Relaxed structures: W2SSe3

Shear strain was applied to W2SSe3 between [100] and [010]. The strain is the decrease of the right angle between them, in hundredths of a radian. Indices refer to the conventional cell of the ordered crystal (Pmn21). On the hexagonal axes of the simpler crystal in which S and Se aren't told apart, [010] is of the type <0001> and [100] is of the type <11-20>. Only the atoms relaxed in the strained cells.

W2SSe3 (Pmn21), +1.8% shear strain between [100] and [010], relaxed in r2SCAN+D3(BJ) (VASP):
{"group": "P2_1", "cell": {"a": 3.269, "b": 5.655, "c": 12.971, "beta": 91.03}, "sites": [["S", "2a", 0.2419, 0.8343, 0.884], ["Se", "2a", 0.2408, 0.1668, 0.3706], ["Se", "2a", 0.2584, 0.1653, 0.6293], ["Se", "2a", 0.2586, 0.8335, 0.131], ["W", "2a", 0.2501, 0.1673, 0], ["W", "2a", 0.2503, 0.8327, 0.4998]]}

W2SSe3 (Pmn21), +1.8% shear strain between [100] and [010], relaxed in rev-vdW-DF2 (VASP):
{"group": "P2_1", "cell": {"a": 3.268, "b": 5.654, "c": 12.985, "beta": 91.03}, "sites": [["S", "2a", 0.2418, 0.8343, 0.8828], ["Se", "2a", 0.2407, 0.167, 0.3689], ["Se", "2a", 0.2585, 0.1653, 0.6309], ["Se", "2a", 0.2587, 0.8334, 0.1325], ["W", "2a", 0.2502, 0.1672, 0], ["W", "2a", 0.2503, 0.8328, 0.4997]]}

W2SSe3 (Pmn21), +3.6% shear strain between [100] and [010], relaxed in r2SCAN+D3(BJ) (VASP):
{"group": "P2_1", "cell": {"a": 3.269, "b": 5.655, "c": 12.973, "beta": 92.06}, "sites": [["S", "2a", 0.2337, 0.8372, 0.8839], ["Se", "2a", 0.2315, 0.164, 0.3706], ["Se", "2a", 0.2669, 0.1624, 0.6293], ["Se", "2a", 0.2674, 0.8364, 0.131], ["W", "2a", 0.2503, 0.1702, 0], ["W", "2a", 0.2505, 0.8298, 0.4997]]}

W2SSe3 (Pmn21), +3.6% shear strain between [100] and [010], relaxed in rev-vdW-DF2 (VASP):
{"group": "P2_1", "cell": {"a": 3.269, "b": 5.654, "c": 12.987, "beta": 92.06}, "sites": [["S", "2a", 0.2335, 0.8374, 0.8827], ["Se", "2a", 0.2312, 0.164, 0.3689], ["Se", "2a", 0.267, 0.1622, 0.6309], ["Se", "2a", 0.2676, 0.8365, 0.1325], ["W", "2a", 0.2503, 0.1703, 0.0001], ["W", "2a", 0.2506, 0.8297, 0.4997]]}

W2SSe3 (Pmn21), +5.4% shear strain between [100] and [010], relaxed in r2SCAN+D3(BJ) (VASP):
{"group": "P2_1", "cell": {"a": 3.27, "b": 5.655, "c": 12.975, "beta": 93.09}, "sites": [["S", "2a", 0.2256, 0.8418, 0.8839], ["Se", "2a", 0.2222, 0.1595, 0.3706], ["Se", "2a", 0.2755, 0.1578, 0.6294], ["Se", "2a", 0.2764, 0.8409, 0.131], ["W", "2a", 0.2503, 0.1747, 0], ["W", "2a", 0.2508, 0.8253, 0.4997]]}

W2SSe3 (Pmn21), +5.4% shear strain between [100] and [010], relaxed in rev-vdW-DF2 (VASP):
{"group": "P2_1", "cell": {"a": 3.269, "b": 5.654, "c": 12.989, "beta": 93.09}, "sites": [["S", "2a", 0.2253, 0.8416, 0.8827], ["Se", "2a", 0.2218, 0.1598, 0.3689], ["Se", "2a", 0.2757, 0.1579, 0.631], ["Se", "2a", 0.2766, 0.8407, 0.1325], ["W", "2a", 0.2504, 0.1745, 0.0001], ["W", "2a", 0.2509, 0.8255, 0.4997]]}
